Relaxed structures: Cs2SnCl6

Films of Cs2SnCl6 with (110) faces were cut to different thicknesses. Each has the bulk's composition, and bare surfaces. The in-plane lattice was held at the bulk's, and all atoms relaxed.

The (110) surface of Cs2SnCl6 (Fm-3m), 3.7 Å film, relaxed in PBEsol (GPAW):
9
Lattice="7.3017 0 0 0 10.3261 0 0 0 16.4659" pbc="T T F"
Cl 1.907 5.163 6.507
Cl 5.394 5.163 6.507
Cl 3.651 2.703 8.233
Cs 0 2.919 8.233
Sn 3.651 5.163 8.233
Cs 0 7.407 8.233
Cl 3.651 7.623 8.233
Cl 1.907 5.163 9.959
Cl 5.394 5.163 9.959

The (110) surface of Cs2SnCl6 (Fm-3m), 7.3 Å film, relaxed in PBEsol (GPAW):
18
Lattice="7.3017 0 0 0 10.3261 0 0 0 20.1241" pbc="T T F"
Cl 1.869 5.163 6.597
Cl 5.433 5.163 6.597
Sn 3.651 5.163 8.233
Cl 3.651 2.713 8.289
Cl 3.651 7.614 8.289
Cs 0 2.736 8.361
Cs 0 7.59 8.361
Cl 1.694 0 10.067
Cl 5.607 0 10.067
Cl 1.956 5.163 10.057
Cl 5.345 5.163 10.057
Cs 3.651 2.427 11.763
Cl 0 2.45 11.835
Cl 0 7.876 11.835
Cs 3.651 7.9 11.763
Sn 0 0 11.891
Cl 1.782 0 13.527
Cl 5.52 0 13.527

The (110) surface of Cs2SnCl6 (Fm-3m), 11.0 Å film, relaxed in PBEsol (GPAW):
27
Lattice="7.3017 0 0 0 10.3261 0 0 0 23.7823" pbc="T T F"
Cl 1.872 5.163 6.546
Cl 5.429 5.163 6.546
Sn 3.651 5.163 8.189
Cl 3.651 2.712 8.276
Cs 0 2.752 8.345
Cs 0 7.574 8.345
Cl 3.651 7.614 8.276
Cl 1.942 5.163 9.994
Cl 5.36 5.163 9.994
Cl 1.721 0 10.147
Cl 5.581 0 10.147
Sn 0 0 11.891
Cl 0 2.449 11.891
Cs 3.651 2.614 11.891
Cs 3.651 7.713 11.891
Cl 0 7.877 11.891
Cl 1.721 0 13.635
Cl 5.581 0 13.635
Cl 1.942 5.163 13.788
Cl 5.36 5.163 13.788
Cs 0 2.752 15.437
Cs 0 7.574 15.437
Cl 3.651 2.712 15.506
Cl 3.651 7.614 15.506
Sn 3.651 5.163 15.593
Cl 1.872 5.163 17.236
Cl 5.429 5.163 17.236

The (110) surface of Cs2SnCl6 (Fm-3m), 14.6 Å film, relaxed in PBEsol (GPAW):
36
Lattice="7.3017 0 0 0 10.3261 0 0 0 27.4404" pbc="T T F"
Cl 1.873 5.163 6.549
Cl 5.428 5.163 6.549
Sn 3.651 5.163 8.193
Cl 3.651 2.713 8.279
Cs 0 2.751 8.335
Cs 0 7.576 8.335
Cl 3.651 7.613 8.279
Cl 1.943 5.163 10
Cl 5.359 5.163 10
Cl 1.717 0 10.098
Cl 5.584 0 10.098
Sn 0 0 11.85
Cl 0 2.449 11.87
Cs 3.651 2.602 11.875
Cs 3.651 7.724 11.875
Cl 0 7.877 11.87
Cl 1.736 0 13.573
Cl 5.566 0 13.573
Cl 1.915 5.163 13.867
Cl 5.387 5.163 13.867
Cs 0 2.561 15.565
Cl 3.651 2.714 15.57
Sn 3.651 5.163 15.591
Cl 3.651 7.613 15.57
Cs 0 7.765 15.565
Cl 1.934 5.163 17.342
Cl 5.368 5.163 17.342
Cl 1.708 0 17.44
Cl 5.593 0 17.44
Cs 3.651 2.413 19.105
Cs 3.651 7.914 19.105
Sn 0 0 19.247
Cl 0 2.45 19.161
Cl 0 7.876 19.161
Cl 1.777 0 20.891
Cl 5.524 0 20.891
